Crystal record: CaCr2P2O10 (Fddd)

The starting structure is Materials Project mp-1044241.

VASP relaxed the atoms and the lattice in PBE+U, with PBE PAW potentials (O, P, Ca_pv, Cr_pv), a 520 eV cutoff, Gaussian smearing of 0.05 eV, U = 3.7 eV on Cr d and 4×4×4 k-points along the computed cell's own vectors. r2SCAN was run once at that geometry, with no U, from the same starting spins. Its potential for Cr has the 3p shell in the core. The spins are collinear and spin–orbit coupling is left out, so no moment has an orbital part. An atom's moment is the part within a sphere round it, so the atoms' moments needn't add up to the cell's. In a test, such moments on V to Ni lay typically 0.2 to 0.4 μB from measured ordered moments. In a test, a search of spin orders like the one below ended with antiparallel spins for three in four known antiferromagnets, and with parallel ones for seven in eight ferromagnets.

Computing times, on virtual CPUs of a shared Intel Xeon server
Method | k-points | Work | Runs | Total CPU time
PBE+U (VASP) | 4×4×4 | 1 cell of 30 atoms, relaxed | 6 | 13 h
r2SCAN (VASP) | 4×4×4 | 1 cell of 30 atoms, fixed geometry | 1 | 1.8 h
A total includes any relaxation, mostly from another method's geometry, and further runs for band edges, spin states, other properties or references, whose cells and meshes can differ.

In a metal, r2SCAN tends to overstate moments. The PBE+U formation energy is against the pure elements, each relaxed by the same method but with no U on Cr. It includes the fitted corrections of Wang et al. (2021) that the Materials Project uses: −0.687 eV for each O and −1.999 eV for each Cr. In a test on known compounds, such values lay typically 0.05 eV per atom from measured enthalpies, and over 0.18 in one case of ten. It doesn't show whether the crystal is stable against other compounds.

Net spin moment of the 30-atom cell: PBE+U gives 8.00 μB, r2SCAN gives 8.00 μB
Formation energy: PBE+U gives −2.610 eV/atom
Volume: PBE+U gives 11.19 Å³ per atom

In PBE+U the state given has antiparallel spins that don't cancel, and no gap or one of under 0.1 eV. Its spins started with sizes of 4 μB on Cr. The crystal was first relaxed from a start with parallel spins, and two other patterns of signs were then tried at that geometry. The first state is the one given. The nearest other had antiparallel spins that cancel, and lay 70 meV per atom of Cr above it. An order that wasn't tried may lie lower. The relaxation kept the symmetry of the atoms and their starting spins. Any distortions of under 0.02 Å were then averaged out.

The crystal is orthorhombic, Fddd (No. 70, origin choice 1), with a = 7.250 Å, b = 11.652 Å, c = 15.901 Å. These and the sites are of the conventional cell, and the computed one has 30 atoms.

Element | Site | Position | Spin moment in PBE+U (μB) | Spin moment in r2SCAN (μB)
O | 32h | 0.0807, 0.2604, 0.1013 | −0.02 | 0.00
O | 16g | 0, 0, 0.4178 | −0.48 | −0.40
O | 32h | 0.0162, 0.1076, 0.2648 | −0.02 | −0.01
P | 16g | 0, 0, 0.2075 | 0.01 | 0.01
Ca | 8a | 0, 0, 0 | 0.01 | 0.01
Cr | 16d | 0.1250, 0.1250, 0.6250 | 2.57 | 2.40